Na6MnO4 (P63mc)

The starting structure is Materials Project mp-19321.

The DFT code relaxed the cell in PBEsol, with the DFT code's soft PAW datasets, plane waves to 420 eV, Gaussian smearing of 0.1 eV. A copy was also relaxed with the machine-learned potential PET-OMat-S.

Computing times, on virtual CPUs of a shared Intel Xeon (Granite Rapids) server
Method | k-points | One run
PBEsol | 5×5×5 | 98 s on 4 CPUs
r2SCAN | 5×5×5 | 3.7 min on 2 CPUs
HSE06 | 3×3×3 | 2.1 min on 6 CPUs
PET-OMat-S | n/a | under 1 s on 1 CPU
One run is the wall time to compute the 22-atom cell from scratch, at fixed geometry with those k-points, plus any analysis of its bands, orbitals and charges, which differs between methods.

The formation energy's elemental references include antiferromagnetic fcc Mn. Bulk Na6MnO4 was computed with parallel spins. At its relaxed geometry under PBEsol, one antiparallel start ends within 15 meV per magnetic atom, so the true order is left open.

Formation energy (eV/atom): PBEsol gives −1.263
Spin moment per atom (μB): PBEsol gives 0.45
Volume per atom (Å³): PBEsol gives 13.50, PET-OMat-S gives 14.18
Bulk modulus (GPa): PET-OMat-S gives 49

It has no band gap in PBEsol.

At 0 K, PET-OMat-S finds no imaginary vibration in a supercell of 44 atoms.

data_Na6MnO4
_symmetry_space_group_name_H-M 'P63mc'
_symmetry_Int_Tables_number 186
_cell_length_a 7.645
_cell_length_b 7.645
_cell_length_c 5.869
_cell_angle_alpha 90
_cell_angle_beta 90
_cell_angle_gamma 120
loop_
_atom_site_label
_atom_site_fract_x
_atom_site_fract_y
_atom_site_fract_z
O1 0.3333 0.6667 0.4092
O2 0.3799 0.19 0.3628
Na1 0.0779 0.5389 0.1422
Na2 0.1395 0.2789 0.4744
Mn1 0.6667 0.3333 0.2456